Trigonal PbHg5S6 from first principles

PbHg5S6 was modelled from PbCd5S6 (P3m1; itself made from CdS by substitution) by replacing Cd by Hg.

VASP relaxed the cell in PBEsol, with PBE PAW potentials (S, Hg, Pb_d), a 500 eV cutoff, Gaussian smearing of 0.1 eV. That geometry also served for the hybrid HSE06 (VASP). A copy was also relaxed with the machine-learned potential PET-OMat-S.

Computing times, on virtual CPUs of a shared Intel Xeon server
Method | k-points | One run
PBEsol (VASP) | 7×7×1 | 2.6 min on 1 CPU
HSE06 (VASP) | 4×4×1 | 5.1 min on 4 CPUs
PET-OMat-S | n/a | under 1 s on 1 CPU
One run is the wall time to compute the 12-atom cell from scratch, at fixed geometry with those k-points, plus any analysis of its bands, orbitals and charges, which differs between methods.

A machine-learned potential finds that this structure, once disturbed, distorts and gains at least 27 meV per atom. Spin-orbit coupling is left out of the properties listed below, though the crystal holds Hg and Pb. The formation energy's elemental references include the S8 molecule.

Trigonal, P3m1 (No. 156), with a = 4.186 Å, c = 21.207 Å
S 1a (0, 0, 0.1288), 1b (1/3, 2/3, 0.2880), 1c (2/3, 1/3, 0.4474), 1a (0, 0, 0.6062), 1b (1/3, 2/3, 0.8100), 1c (2/3, 1/3, 0.9698)
Hg 1a (0, 0, 0.0068), 1b (1/3, 2/3, 0.1661), 1c (2/3, 1/3, 0.3253), 1a (0, 0, 0.4840), 1c (2/3, 1/3, 0.8483)
Pb 1b (1/3, 2/3, 0.6693)

Hg has 4 S at 2.54 to 2.59 Å; Pb has 4 S at 2.76 to 2.98 Å.

Band gap (eV): PBEsol gives 0.00, HSE06 gives 0.80
Formation energy (eV/atom): PBEsol gives −0.185, PET-OMat-S gives −0.157
Volume per atom (Å³): PBEsol gives 26.82, PET-OMat-S gives 28.36

It has no band gap in PBEsol. In GPAW, PBEsol gives a formation energy of −0.227 eV/atom.

At 0 K, PET-OMat-S finds a vibration that is very soft or unstable.